Relaxed structures: TiMnFe2Ir2Al2

The Al and Ti atoms of TiMnFe2Ir2Al2 were arranged in different patterns on the sites that they share. All patterns used one cell of 16 atoms with 6 of these sites, and the atoms and the lattice relaxed.

TiMnFe2Ir2Al2 (P-4m2), P-4m2 order with 100% unlike pairs, spin-polarized, relaxed in PBEsol (VASP):
{"group": "P-4m2", "cell": {"a": 4.153, "c": 5.863}, "sites": [["Al", "1b", 0.5, 0.5, 0], ["Al", "1d", 0, 0, 0.5], ["Fe", "2g", 0, 0.5, 0.7429], ["Ir", "2g", 0, 0.5, 0.254], ["Mn", "1c", 0.5, 0.5, 0.5], ["Ti", "1a", 0, 0, 0]]}

TiMnFe2Ir2Al2 (P-4m2), P-4m2 order with 67% unlike pairs, spin-polarized, relaxed in PBEsol (VASP):
{"group": "P-4m2", "cell": {"a": 4.15, "c": 5.883}, "sites": [["Al", "1a", 0, 0, 0], ["Al", "1d", 0, 0, 0.5], ["Fe", "2g", 0, 0.5, 0.7439], ["Ir", "2g", 0, 0.5, 0.2533], ["Mn", "1c", 0.5, 0.5, 0.5], ["Ti", "1b", 0.5, 0.5, 0]]}
